Computed properties of CaAlGaB2O7 (R3c)

This crystal was built from CaAl2B2O7 (R-3c) by replacing 50% of the Al by Ga in an ordered pattern.

How was it computed?
We optimised the atoms and lattice with plane-wave r2SCAN in VASP, keeping the symmetry. We then ran the hybrid HSE06 (VASP) on the result. For comparison we relaxed it with PBEsol (VASP) and the machine-learned potential MACE-MPA-0.

Computing times, on virtual CPUs of a shared Intel Xeon server
Method | k-points | One run
r2SCAN (VASP) | 5×5×5 | 4.3 min on 8 CPUs
PBEsol (VASP) | 5×5×5 | 4 min on 4 CPUs
SCAN (VASP) | 5×5×5 | 30 min on 2 CPUs
DD-PBE0 (VASP) | 3×3×3 | 16 min on 16 CPUs
HSE06 (VASP) | 3×3×3 | 15 min on 16 CPUs
MACE-MPA-0 | n/a | under 1 s on 1 CPU
One run is the wall time to compute the 24-atom cell from scratch, at fixed geometry with those k-points, plus any analysis of its bands, orbitals and charges, which differs between methods. One run of DD-PBE0 (VASP) leaves out the run for its permittivity.

What does the calculation predict?
Band gap (eV): r2SCAN gives 5.04, HSE06 gives 6.22, PBEsol gives 4.45
Formation energy (eV/atom): r2SCAN gives −2.840, PBEsol gives −2.670, MACE-MPA-0 gives −2.779
Volume per atom (Å³): r2SCAN gives 13.44, PBEsol gives 13.40, MACE-MPA-0 gives 13.80
Bulk modulus (GPa): MACE-MPA-0 gives 98
Harmonic-mean electron mass (m_e): r2SCAN gives 0.561, PBEsol gives 0.568

In r2SCAN the gap is direct; the valence edge is mainly O p; the conduction edge is mainly O s and Ga s. The hybrid DD-PBE0 in the program VASP disagrees on the band gap, giving 8.30 eV.

What is known of its stability?
At 0 K, MACE-MPA-0 finds no imaginary vibration at the zone centre.

Where are the atoms?
Trigonal, R3c (No. 161, hexagonal axes), with a = 4.858 Å, c = 47.360 Å
B 6a (0, 0, 0.1345), 6a (0, 0, 0.3652)
O 6a (0, 0, 0.2512), 18b (0.3746, 0.0607, 0.1975), 18b (0.3022, 0.2586, 0.1355)
Ga 6a (0, 0, 0.2143)
Al 6a (0, 0, 0.2866)
Ca 6a (0, 0, 0.4992)

Ca has 6 O at 2.36 to 2.39 Å; Al has 4 O at 1.68 to 1.78 Å; Ga has 4 O at 1.75 to 1.87 Å.